Relaxed structures: Nb2TaW6

In Nb2TaW6, a fraction x of the W atoms was replaced by Mo. Every composition used one cell of 9 atoms with 6 of these sites, and the atoms and the lattice relaxed.

Nb2TaMo2W4 (C2/m), relaxed in PBEsol:
{"group": "C2/m", "cell": {"a": 13.101, "b": 4.499, "c": 5.282, "beta": 111.23}, "sites": [["Mo", "4i", 0.1665, 0.5, 0.3298], ["Nb", "4i", 0.1133, 0, 0.56], ["Ta", "2a", 0, 0, 0], ["W", "4i", 0.0559, 0.5, 0.7772], ["W", "4i", 0.2235, 0, 0.1157]]}

Nb2TaMo3W3 (Cm), relaxed in PBEsol:
{"group": "Cm", "cell": {"a": 13.097, "b": 4.494, "c": 5.277, "beta": 111.22}, "sites": [["Mo", "2a", 0.056, 0.5, 0.7764], ["Mo", "2a", 0.2235, 0, 0.1156], ["Mo", "2a", 0.3333, 0, 0.6698], ["Nb", "2a", 0.113, 0, 0.5631], ["Nb", "2a", 0.3869, 0.5, 0.4402], ["Ta", "2a", 0.0008, 0, 0.0009], ["W", "2a", 0.1661, 0.5, 0.3278], ["W", "2a", 0.2765, 0.5, 0.8842], ["W", "2a", 0.444, 0, 0.222]]}

Nb2TaMo5W (Cm), relaxed in PBEsol (doubtful: the k-mesh, or the interpolation on it, may be too coarse):
{"group": "Cm", "cell": {"a": 13.072, "b": 4.478, "c": 5.277, "beta": 111.07}, "sites": [["Mo", "2a", 0.0559, 0.5, 0.7765], ["Mo", "2a", 0.1665, 0.5, 0.3285], ["Mo", "2a", 0.2234, 0, 0.1161], ["Mo", "2a", 0.3336, 0, 0.6712], ["Mo", "2a", 0.4438, 0, 0.2223], ["Nb", "2a", 0.1136, 0, 0.5632], ["Nb", "2a", 0.3867, 0.5, 0.4387], ["Ta", "2a", 0.0003, 0, 0.0007], ["W", "2a", 0.276, 0.5, 0.8827]]}
